Relaxed structures from a DFT study of Ba on C's site in SiC (F-43m)

They can include metastable forms, forms that only their symmetry keeps from distorting, and reference structures, such as a clean host or a free molecule. Many lattices were held, and may come from another functional.

A supercell with the defect (1 Ba, 31 C and 32 Si atoms, charge +4), relaxed in r2SCAN:
64
Lattice="0 8.7081 0 -8.7081 0 0 0 0 8.7081" pbc="T T T"
Si -4.332 0.002 0.004
Si -2.197 2.173 0.005
Si -8.704 4.375 0.005
Si -6.533 6.509 0.004
Ba -7.619 1.088 1.09
C -3.264 1.088 1.09
C -5.425 3.281 1.107
C -1.104 3.281 1.073
C -7.618 5.442 1.09
C -3.264 5.442 1.09
C -5.425 7.602 1.073
C -1.104 7.602 1.107
Si -2.197 0.002 2.176
Si -4.332 2.173 2.176
Si -6.533 4.375 2.176
Si -2.216 4.394 2.198
Si -8.704 6.509 2.176
Si -4.313 6.49 2.198
Si -0.477 2.654 2.656
Si -6.052 8.23 2.656
C -5.425 1.105 3.284
C -1.104 1.07 3.284
C -7.601 3.281 3.284
C -3.276 3.266 3.268
C -5.44 5.43 3.268
C -1.088 5.453 3.268
C -7.636 7.602 3.284
C -3.253 7.618 3.268
Si -8.704 0.002 4.377
Si -6.533 2.173 4.377
Si -2.216 2.195 4.396
Si -4.349 4.357 4.359
Si -0.018 4.393 4.396
Si -6.511 6.49 4.396
Si -2.179 6.527 4.359
Si -4.313 8.688 4.396
C -7.618 1.088 5.444
C -3.264 1.088 5.444
C -5.44 3.266 5.433
C -7.618 5.442 5.444
C -3.264 5.442 5.444
C -1.088 7.618 5.433
C -1.088 3.266 5.455
C -5.44 7.618 5.455
Si -6.533 0.002 6.511
Si -8.704 2.173 6.511
Si -4.313 2.195 6.492
Si -6.511 4.393 6.492
Si -2.179 4.357 6.529
Si -4.349 6.527 6.529
Si -0.018 6.49 6.492
Si -2.216 8.688 6.492
C -5.425 1.07 7.604
C -1.104 1.105 7.604
C -7.636 3.281 7.604
C -3.253 3.266 7.62
C -1.088 5.43 7.62
C -5.44 5.453 7.62
C -7.601 7.602 7.604
C -3.276 7.618 7.62
Si -6.052 2.654 8.232
Si -0.476 8.229 8.232
Si -4.313 4.394 8.691
Si -2.216 6.49 8.691

A supercell with the defect (1 Ba, 107 C and 108 Si atoms, charge +4), relaxed in r2SCAN:
216
Lattice="0 13.0622 0 -13.0622 0 0 0 0 13.0622" pbc="T T T"
Si -8.666 0 0
Si -2.219 2.177 0
Si 0 4.396 0
Si -10.885 10.844 0
Ba -11.974 1.088 1.089
C -7.61 1.088 1.089
C -3.276 1.088 1.089
C -9.778 3.285 1.104
C -5.443 3.27 1.089
C -1.108 3.285 1.073
C -11.974 5.452 1.089
C -7.599 5.464 1.1
C -3.287 5.464 1.077
C -9.792 7.62 1.089
C -5.443 7.62 1.089
C -1.093 7.62 1.089
C -11.974 9.787 1.089
C -7.599 9.775 1.077
C -3.287 9.775 1.1
C -9.778 11.954 1.073
C -5.443 11.969 1.089
C -1.108 11.954 1.104
Si -2.219 0 2.177
Si -8.666 2.177 2.177
Si -4.371 2.181 2.181
Si -10.885 4.396 2.177
Si -6.52 4.36 2.184
Si -2.245 4.422 2.193
Si -8.703 6.542 2.184
Si -4.367 6.544 2.184
Si -0.004 6.548 2.181
Si -10.881 8.691 2.181
Si -6.518 8.695 2.184
Si -2.182 8.698 2.184
Si -8.64 10.817 2.193
Si 0 10.844 2.177
Si -4.365 10.88 2.184
Si -6.514 13.059 2.181
Si -0.487 2.664 2.664
Si -10.398 12.575 2.664
C -9.778 1.104 3.285
C -5.443 1.088 3.27
C -1.108 1.073 3.285
C -11.958 3.285 3.285
C -7.617 3.267 3.268
C -3.284 3.271 3.272
C -9.795 5.445 3.268
C -5.444 5.447 3.269
C -1.095 5.461 3.272
C -11.974 7.62 3.27
C -7.615 7.619 3.269
C -3.271 7.621 3.269
C -9.791 9.778 3.272
C -5.442 9.792 3.269
C -1.09 9.794 3.268
C -11.989 11.954 3.285
C -7.601 11.968 3.272
C -3.268 11.972 3.268
Si 0 0 4.396
Si -10.885 2.177 4.396
Si -6.52 2.185 4.359
Si -2.245 2.193 4.422
Si -8.704 4.358 4.358
Si -4.37 4.37 4.37
Si -0.016 4.422 4.422
Si -10.878 6.542 4.359
Si -6.529 6.533 4.362
Si -2.193 6.548 4.37
Si -8.692 8.692 4.37
Si -4.356 8.706 4.362
Si -0.007 8.698 4.359
Si -10.869 10.817 4.422
Si -6.515 10.87 4.37
Si -2.181 10.882 4.358
Si -8.64 13.046 4.422
Si -4.365 13.055 4.359
C -9.795 3.267 5.445
C -5.444 3.269 5.448
C -7.62 5.442 5.442
C -3.27 5.446 5.447
C -9.793 7.619 5.448
C -5.443 7.62 5.445
C -1.092 7.621 5.448
C -7.616 9.793 5.447
C -3.265 9.797 5.442
C -5.442 11.97 5.448
C -1.09 11.972 5.445
C -11.974 1.088 5.453
C -7.599 1.1 5.464
C -3.287 1.077 5.464
C -1.095 3.271 5.461
C -11.962 5.464 5.464
C -11.985 9.775 5.464
C -9.791 11.968 5.461
Si -8.703 2.185 6.542
Si -4.367 2.184 6.544
Si -0.004 2.181 6.548
Si -10.878 4.36 6.542
Si -6.529 4.362 6.533
Si -2.193 4.37 6.547
Si -8.7 6.533 6.533
Si -4.359 6.536 6.536
Si -0.007 6.544 6.544
Si -10.878 8.695 6.544
Si -6.526 8.703 6.536
Si -2.185 8.706 6.533
Si -8.692 10.87 6.547
Si -4.356 10.878 6.533
Si -0.007 10.88 6.542
Si -10.881 13.059 6.548
Si -6.518 13.056 6.544
Si -2.182 13.055 6.542
C -9.792 1.088 7.62
C -5.443 1.088 7.62
C -1.093 1.088 7.62
C -11.974 3.27 7.62
C -7.615 3.269 7.619
C -3.271 3.269 7.621
C -9.793 5.447 7.619
C -5.443 5.445 7.62
C -1.092 5.447 7.621
C -11.974 7.62 7.62
C -7.618 7.62 7.62
C -3.268 7.62 7.62
C -9.793 9.792 7.621
C -5.443 9.794 7.62
C -1.092 9.792 7.619
C -11.974 11.969 7.62
C -7.615 11.97 7.621
C -3.271 11.97 7.619
Si -10.881 2.181 8.691
Si -6.518 2.184 8.695
Si -2.182 2.185 8.697
Si -8.692 4.37 8.692
Si -4.356 4.362 8.706
Si -0.007 4.36 8.697
Si -10.878 6.544 8.695
Si -6.526 6.536 8.703
Si -2.185 6.533 8.706
Si -8.7 8.706 8.706
Si -4.359 8.703 8.703
Si -0.007 8.695 8.695
Si -10.878 10.88 8.697
Si -6.529 10.878 8.706
Si -2.193 10.87 8.692
Si -8.703 13.055 8.697
Si -4.367 13.056 8.695
Si -0.004 13.059 8.691
C -11.974 1.088 9.787
C -7.599 1.077 9.776
C -3.287 1.1 9.776
C -9.791 3.271 9.778
C -5.442 3.269 9.792
C -1.09 3.267 9.794
C -7.616 5.446 9.793
C -3.265 5.442 9.797
C -11.985 5.464 9.776
C -9.793 7.621 9.792
C -5.443 7.62 9.795
C -1.092 7.619 9.792
C -11.962 9.775 9.776
C -7.62 9.797 9.797
C -3.27 9.793 9.793
C -9.795 11.972 9.794
C -5.444 11.97 9.792
C -1.095 11.968 9.778
Si -10.885 0 10.843
Si -8.64 2.193 10.817
Si 0 2.177 10.843
Si -10.869 4.422 10.817
Si -0.016 10.817 10.817
Si -2.245 13.046 10.817
Si -4.365 2.185 10.88
Si -6.515 4.37 10.869
Si -2.181 4.358 10.881
Si -8.692 6.548 10.869
Si -4.356 6.533 10.877
Si -0.007 6.542 10.88
Si -10.878 8.698 10.88
Si -6.529 8.706 10.877
Si -2.193 8.692 10.869
Si -8.704 10.882 10.881
Si -4.37 10.87 10.869
Si -6.52 13.055 10.88
C -9.778 1.073 11.955
C -5.443 1.088 11.969
C -1.108 1.104 11.955
C -11.989 3.285 11.955
C -7.601 3.271 11.968
C -3.268 3.267 11.972
C -5.442 5.447 11.97
C -1.09 5.445 11.972
C -9.791 5.461 11.968
C -11.974 7.62 11.969
C -7.615 7.621 11.97
C -3.271 7.619 11.97
C -9.795 9.794 11.972
C -5.444 9.792 11.97
C -1.095 9.778 11.968
C -11.958 11.954 11.955
C -7.617 11.972 11.972
C -3.284 11.968 11.968
Si -10.398 2.664 12.575
Si -0.487 12.575 12.575
Si -8.64 4.422 13.046
Si -2.245 10.817 13.046
Si -6.514 2.181 13.058
Si -4.365 4.36 13.055
Si -10.881 6.548 13.058
Si -6.518 6.544 13.055
Si -2.182 6.542 13.055
Si -8.703 8.698 13.055
Si -4.367 8.695 13.055
Si -0.004 8.691 13.058
Si -6.52 10.88 13.055
Si -4.371 13.059 13.058

A supercell with the defect (1 Ba, 31 C and 32 Si atoms, charge +4), relaxed in HSE06 with r2SCAN's correction to the forces for the k-mesh:
64
Lattice="0 8.6873 0 -8.6873 0 0 0 0 8.6873" pbc="T T T"
Si -4.321 0.003 0.001
Si -2.193 2.17 0.001
Si -8.684 4.366 0.001
Si -6.517 6.495 0.001
Ba -7.602 1.085 1.087
C -3.259 1.085 1.087
C -5.414 3.273 1.103
C -1.103 3.273 1.071
C -7.602 5.429 1.087
C -3.259 5.429 1.087
C -5.414 7.584 1.071
C -1.103 7.584 1.103
Si -2.193 0.003 2.168
Si -4.321 2.17 2.168
Si -6.517 4.366 2.168
Si -2.213 4.386 2.188
Si -8.684 6.495 2.168
Si -4.301 6.475 2.188
Si -0.472 2.645 2.643
Si -6.042 8.216 2.643
C -5.414 1.101 3.275
C -1.103 1.069 3.275
C -7.586 3.273 3.275
C -3.267 3.258 3.259
C -5.43 5.42 3.259
C -1.088 5.437 3.259
C -7.619 7.584 3.275
C -3.25 7.6 3.259
Si -4.34 4.348 4.346
Si -2.174 6.513 4.346
Si -8.684 0.003 4.365
Si -6.517 2.17 4.365
Si -2.213 2.19 4.384
Si -0.016 4.386 4.384
Si -6.497 6.475 4.384
Si -4.301 8.671 4.384
C -7.602 1.085 5.431
C -3.259 1.085 5.431
C -5.43 3.258 5.422
C -1.088 3.258 5.439
C -7.602 5.429 5.431
C -3.259 5.429 5.431
C -5.43 7.6 5.439
C -1.088 7.6 5.422
Si -6.517 0.003 6.493
Si -8.684 2.17 6.493
Si -4.301 2.19 6.473
Si -2.174 4.348 6.511
Si -6.497 4.386 6.473
Si -4.34 6.513 6.511
Si -0.016 6.475 6.473
Si -2.213 8.671 6.473
C -5.414 1.069 7.586
C -1.103 1.101 7.586
C -7.619 3.273 7.586
C -3.25 3.258 7.602
C -5.43 5.437 7.602
C -1.088 5.42 7.602
C -7.586 7.584 7.586
C -3.267 7.6 7.602
Si -6.042 2.645 8.214
Si -0.472 8.216 8.214
Si -4.301 4.386 8.669
Si -2.213 6.475 8.669

A supercell with the defect (1 Ba, 31 C and 32 Si atoms, charge +4), relaxed in PBEsol with r2SCAN's correction to the forces for the k-mesh:
64
Lattice="0 8.7165 0 -8.7165 0 0 0 0 8.7165" pbc="T T T"
Si -4.336 0.004 0.003
Si -2.201 2.178 0.003
Si -8.714 4.382 0.003
Si -6.54 6.517 0.003
Ba -7.626 1.093 1.088
C -3.271 1.089 1.092
C -5.433 3.285 1.112
C -1.108 3.285 1.072
C -7.629 5.448 1.092
C -3.272 5.447 1.092
C -5.433 7.61 1.072
C -1.11 7.608 1.112
Si -2.202 0.004 2.177
Si -4.336 2.178 2.177
Si -6.54 4.382 2.177
Si -2.22 4.4 2.197
Si -8.714 6.516 2.177
Si -4.318 6.498 2.197
Si -0.476 2.655 2.655
Si -6.064 8.243 2.655
C -5.433 1.108 3.288
C -1.11 1.068 3.289
C -7.61 3.285 3.288
C -3.279 3.268 3.272
C -5.45 5.439 3.272
C -1.092 5.455 3.272
C -7.65 7.608 3.289
C -3.263 7.626 3.272
Si -8.714 0.004 4.381
Si -6.54 2.178 4.38
Si -2.221 2.197 4.4
Si -4.355 4.363 4.362
Si -0.018 4.4 4.399
Si -6.521 6.497 4.4
Si -2.183 6.535 4.362
Si -4.318 8.7 4.399
C -7.629 1.089 5.45
C -5.449 3.269 5.441
C -1.092 7.626 5.442
C -3.272 1.089 5.451
C -1.093 3.268 5.458
C -7.63 5.447 5.451
C -3.271 5.447 5.45
C -5.45 7.626 5.458
Si -6.54 0.004 6.516
Si -8.714 2.178 6.516
Si -4.318 2.199 6.497
Si -6.519 4.4 6.497
Si -2.183 4.363 6.534
Si -4.355 6.535 6.534
Si -0.018 6.498 6.497
Si -2.22 8.7 6.497
C -5.433 1.069 7.612
C -1.108 1.108 7.612
C -7.649 3.285 7.612
C -3.261 3.269 7.628
C -1.093 5.439 7.629
C -5.449 5.457 7.628
C -7.61 7.61 7.612
C -3.279 7.626 7.629
Si -6.059 2.659 8.238
Si -0.476 8.242 8.243
Si -4.318 4.4 8.699
Si -2.221 6.497 8.7
